Relaxed structures: CaH12O6Br2

One point defect at a time was put into CaH12O6Br2: H vacancy (site 1 of 2); Br vacancy; Br interstitial. The perfect cell has 42 atoms. Its lattice was held, and the atoms relaxed.

A neutral Br vacancy in CaH12O6Br2 (P321), 42-atom cell, spin-polarized, relaxed in PBEsol (VASP):
{"group": "P3", "cell": {"a": 8.003, "c": 7.842}, "sites": [["Br", "1b", "1/3", "2/3", 0.2117], ["Br", "1b", "1/3", "2/3", 0.7078], ["Br", "1c", "2/3", "1/3", 0.2809], ["Ca", "1a", 0, 0, 0.4941], ["Ca", "1a", 0, 0, 0.9935], ["H", "3d", 0.0789, 0.4169, 0.5673], ["H", "3d", 0.0878, 0.4247, 0.0419], ["H", "3d", 0.0896, 0.7434, 0.7546], ["H", "3d", 0.1161, 0.7707, 0.2567], ["H", "3d", 0.3094, 0.1828, 0.7091], ["H", "3d", 0.3296, 0.2208, 0.2367], ["H", "3d", 0.4375, 0.1209, 0.9603], ["H", "3d", 0.4388, 0.1146, 0.4573], ["O", "3d", 0.0008, 0.796, 0.7485], ["O", "3d", 0.0081, 0.7985, 0.2533], ["O", "3d", 0.3109, 0.0132, 0.9982], ["O", "3d", 0.3213, 0.029, 0.5249]]}

A neutral Br interstitial in CaH12O6Br2 (P321), 42-atom cell, spin-polarized, relaxed in PBEsol (VASP):
43
Lattice="7.8425 0 0 0 6.9304 4.0012 0 -6.9304 4.0012" pbc="T T T"
O 5.979 -0.252 1.335
H 7.209 2.229 1.613
H 3.724 2.332 1.688
H 6.046 -1.032 1.949
H 0.372 -2.451 1.959
O 3.304 -0.418 2.034
H 5.963 0.518 1.964
O 0.742 -0.231 2.137
H 1.738 -0.323 2.209
H 3.574 -1.302 2.4
H 3.498 0.284 2.703
H 0.487 0.567 2.653
O 5.897 5.185 3.064
O 2.271 5.38 3.338
H 2.139 -4.776 3.355
H 6.522 -5.088 3.513
H 5.805 4.306 3.511
Br 6.574 1.856 3.701
Br 2.537 2.174 3.664
H 2.176 4.538 3.848
Br 5.866 -2.146 3.885
Ca 0.064 6.583 3.894
Br 1.91 -2.649 4.273
H 4.589 -4.021 4.504
H 0.411 -4.093 4.587
O 7.588 -4.835 4.707
H 4.504 -0.68 4.831
H 7.732 3.514 4.764
H 7.74 0.377 4.919
H 3.625 0.659 4.889
O 4.333 -4.864 4.955
H 0.868 -0.886 4.972
O 0.205 4.422 4.993
O 3.969 -0.096 5.431
O 0.5 -0.134 5.52
Br 4.223 3.566 5.612
H 5.978 1.521 6.013
H 5.936 -1.943 6.088
H 1.747 0.993 6.301
H 2.311 -1.852 6.388
O 6.115 1.14 6.913
O 2.084 1.173 7.22
Ca 4.162 -0.001 7.761
